Crystal record: MnIrGa (I4mm)

MnIrGa was modelled from MnCoGa (I4mm) by replacing Co by Ir.

How was it computed?
We optimised the atoms and lattice with plane-wave PBEsol in our DFT code, keeping the symmetry. We then ran all-electron LDA (FLEUR) on the result. For comparison we relaxed it with the machine-learned potential PET-OMat-S.

Computing times, on virtual CPUs of a shared Intel Xeon server
Method | k-points | One run
PBEsol (our DFT code) | 12×12×12 | 3 min on 1 CPU
LDA (FLEUR) | 12×12×12 | not given
OFR2 (VASP) | 12×12×12 | not given
PET-OMat-S | n/a | under 1 s on 1 CPU
PBEsol+DMFT (w2dynamics) | 20×20×20 | not given
One run is the wall time to compute the 3-atom cell from scratch, at fixed geometry with those k-points, plus any analysis of its bands, orbitals and charges, which differs between methods. DMFT's k-points and times are for primitive cells, which can have fewer atoms, and one run covers its bands and all the iterations of its loop.

The cell's proportions changed by 40% as it relaxed. The formation energy's elemental references include antiferromagnetic fcc Mn. Bulk MnIrGa was computed with parallel spins. At its relaxed geometry under PBEsol, the lower of two antiparallel starts ends about 75 meV per magnetic atom lower, so the moment, gap and stability given are not the ground state's.

Where are the atoms?
The crystal is tetragonal (I4mm). Its primitive cell in fractional coordinates:
a, b, c = 2.716, 2.716, 5.602 Å; α, β, γ = 104.03°, 75.97°, 90°
Mn 0.0029 0.9971 0.9942
Ir 0.3476 0.6524 0.3047
Ga 0.6677 0.3323 0.6646

What does the calculation predict?
Formation energy (eV/atom): PBEsol gives −0.214, PET-OMat-S gives −0.223
Spin moment per atom (μB): PBEsol gives 0.43, LDA gives 0.40
Volume per atom (Å³): PBEsol gives 12.94, PET-OMat-S gives 13.25
Bulk modulus (GPa): PBEsol gives 232, PET-OMat-S gives 221

It has no band gap in PBEsol, and the states at the Fermi level are mainly Mn d and Ir d. r2SCAN in our DFT code has no result, as it relaxes the crystal to another structure. The hybrid HSE06 in our DFT code has no result, as it relaxes the crystal to another structure. Dynamical mean-field theory (PBEsol+DMFT in w2dynamics; U = 6 eV and J = 0.76 eV on Mn d) describes the paramagnet at 600 K. Such results depend on U and J. The paramagnet is a metal whose quasiparticles are damped, so its mass enhancement is rough. It has a mass enhancement of 3.3 and unscreened d moments of up to 1.7 μB.

What is known of its stability?
At 0 K, PBEsol finds no imaginary vibration at the zone centre.